Computed properties of Na6TaNbO16 (C2)

This crystal was built from Li6TaNbO16 (C2; itself made from K3NbO8 by substitution) by replacing Li by Na.

How was it computed?
We optimised the atoms and lattice with plane-wave PBE in VASP, keeping the symmetry. We then ran the hybrid HSE06@PBE (GPAW) on the result. For comparison we relaxed it with the machine-learned potential SevenNet-l3i5.

Computing times, on virtual CPUs of a shared server
Method | k-points | One run
PBE (VASP) | 4×4×2 | not given
HSE06@PBE (GPAW) | 2×2×1 | 1.8 min on 6 CPUs
SevenNet-l3i5 | n/a | 1.3 s on 1 CPU
One run is the wall time to compute the 24-atom cell from scratch, at fixed geometry with those k-points, plus any analysis of its bands, orbitals and charges, which differs between methods.

Where are the atoms?
data_Na6TaNbO16
_symmetry_space_group_name_H-M 'C2'
_symmetry_Int_Tables_number 5
_cell_length_a 10.204
_cell_length_b 6.231
_cell_length_c 10.201
_cell_angle_alpha 90
_cell_angle_beta 104.71
_cell_angle_gamma 90
loop_
_atom_site_label
_atom_site_fract_x
_atom_site_fract_y
_atom_site_fract_z
Na1 0.1249 0.0004 0.375
Na2 0.3748 0.9995 0.125
Na3 0.2488 0.4999 0.2512
O1 0.1097 0.2323 0.1232
O2 0.1228 0.767 0.1101
O3 0.3909 0.2326 0.3771
O4 0.1233 0.2682 0.6088
O5 0.3292 0.3406 0.0118
O6 0.0115 0.6593 0.3292
O7 0.1707 0.3418 0.4877
O8 0.0124 0.1583 0.8293
Nb1 0 0.5004 0.5
Ta1 0 0.9996 0

What is known of its stability?
At 0 K, SevenNet-l3i5 finds it unstable, with imaginary vibration at the zone centre (down to 44i cm⁻¹).

What does the calculation predict?
Property | PBE | HSE06@PBE | SevenNet-l3i5
Band gap (eV) | 2.71 | 5.00 | n/a
Formation energy (eV/atom) | −1.379 | n/a | −1.326
Volume per atom (Å³) | 13.07 | n/a | 13.53
Harmonic-mean electron mass (m_e) | 1.683 | n/a | n/a

In PBE the gap is direct; the valence edge is mainly O p; the conduction edge is mainly O p. mBJ in the program VASP has no result, as it failed a test of convergence.